Orthorhombic CdGeO3 from first principles

CdGeO3 was derived from CuGeO3 (Pmma) by replacing Cu by Cd.

We optimised the atoms and lattice with plane-wave r2SCAN+rVV10 in our DFT code, keeping the symmetry. We then ran the hybrid HSE06 (our DFT code) on the result. For comparison we relaxed it with rVV10 (our DFT code).

Computing times, on virtual CPUs of a shared AMD EPYC server
Method | k-points | One run
r2SCAN+rVV10 (our DFT code) | 4×11×7 | 74 s on 1 CPU
r2SCAN+rVV10 (VASP) | 4×11×7 | not given
rVV10 (our DFT code) | 4×11×7 | 44 s on 1 CPU
r2SCAN (our DFT code) | 4×11×7 | 41 s on 1 CPU
HSE06 (our DFT code) | 4×10×7 | 47 s on 6 CPUs
SCAN0 (VASP) | 2×5×3 | not given
RPA@r2SCAN (VASP) | n/a | not given
One run is the wall time to compute the 10-atom cell from scratch, at fixed geometry with those k-points, plus any analysis of its bands, orbitals and charges, which differs between methods. Semilocal runs correct the energies, forces and stresses of SCAN0 (VASP) for a coarse k-mesh, and a single run's time leaves them out. The RPA's time for a cell covers about twenty starts of its program, on the primitive cell and several k-meshes, which count as one run.

A machine-learned potential finds that this structure, once disturbed, distorts and gains at least 29 meV per atom.

Property | r2SCAN+rVV10 | HSE06 | rVV10
Band gap (eV) | 0.98 | 2.10 | 0.16
Formation energy (eV/atom) | −1.562 | n/a | −1.460
Volume per atom (Å³) | 13.13 | n/a | 13.91
Bulk modulus (GPa) | n/a | n/a | 59
Harmonic-mean electron mass (m_e) | 0.269 | 0.290 | n/a
Harmonic-mean hole mass (m_e) | 1.47 | 1.41 | n/a

In r2SCAN+rVV10 the gap is direct; the valence edge is mainly O p; the conduction edge is mainly Cd s, Ge s and O s. SCAN0 typically makes a semiconductor's gap 0.7 eV too wide. The hybrid SCAN0 in the program VASP disagrees on the band gap, giving 3.05 eV.

A sample of this composition has been made, with a cell that fits R-3 (Susaki et al., 1985).

At 0 K, rVV10 finds no imaginary vibration at the zone centre. The RPA's numerical error is about 5 meV per atom in a crystal with a clear gap and 15 in one without (40 in a magnetic metal), or at times three times that, so it doesn't resolve smaller differences. In RPA@r2SCAN (VASP), at the r2SCAN+rVV10 geometry, this crystal's formation energy from the elements is −1.559 eV/atom.

The crystal is orthorhombic (Pmma). Its primitive cell in POSCAR format:
CdGeO3
1.0
8.2457 0 0
0 3.1223 0
0 0 5.0991
O Cd Ge
6 2 2
Direct
0.25 0 0.6583
0.75 0 0.3417
0.0818 0.5 0.2625
0.9182 0.5 0.7375
0.4182 0.5 0.2625
0.5818 0.5 0.7375
0 0 0
0.5 0 0
0.25 0.5 0.4643
0.75 0.5 0.5357

Cd has 4 O at 2.16 Å; Ge has 4 O at 1.73 to 1.85 Å.